Co7Ni3 (C2/m)

This crystal was built from Fe7Ni3 (C2/m) by replacing Fe by Co.

Method
Structure relaxed by PBEsol in a DFT program. Also run on that structure: the hybrid HSE06. Relaxed separately: the machine-learned potential SevenNet-l3i5.

Computing times, on virtual CPUs of a shared AMD EPYC server
Method | k-points | One run
PBEsol | 10×7×10 | 2.3 min on 2 CPUs
HSE06 | 10×7×10 | 3.1 min on 16 CPUs
SevenNet-l3i5 | n/a | under 1 s on 1 CPU
One run is the wall time to compute the 10-atom cell from scratch, at fixed geometry with those k-points, plus any analysis of its bands, orbitals and charges, which differs between methods.

HSE06 tends to make a metal's bands too wide and its moments too large, so a GGA is often nearer to measurement. The density of states is a broadened average over interpolated bands, and can be 20% or more from the value at the Fermi level itself. Bulk Co7Ni3 was computed with parallel spins. At its relaxed geometry under PBEsol, one antiparallel start ends about 85 meV per magnetic atom higher, and no other order was tried.

Structure
Monoclinic, C2/m (No. 12), with a = 12.480 Å, b = 3.465 Å, c = 4.900 Å, β = 101.0°
Co 2a (0, 0, 0), 4i (0.1994, 0, 0.599), 4i (0.4009, 0, 0.200), 4i (0.6009, 0, 0.300)
Ni 2c (0, 0, 1/2), 4i (0.1998, 0, 0.100)

Properties
Property | PBEsol | HSE06 | SevenNet-l3i5
Formation energy (eV/atom) | 0.003 | n/a | −0.030
Spin moment per atom (μB) | 1.33 | 1.56 | n/a
Volume per atom (Å³) | 10.40 | n/a | 10.81
Bulk modulus (GPa) | n/a | n/a | 184
Density of states at E_F (states/eV per atom) | 1.05 | 0.28 | n/a
Highest phonon at Γ (cm⁻¹) | 276 | n/a | 284

It has no band gap in PBEsol, and the states at the Fermi level are mainly Co d. It has none in HSE06 either. r2SCAN in a DFT program has no result, as it relaxes the parent to another structure.

Stability
At 0 K, PBEsol finds no imaginary vibration at the zone centre.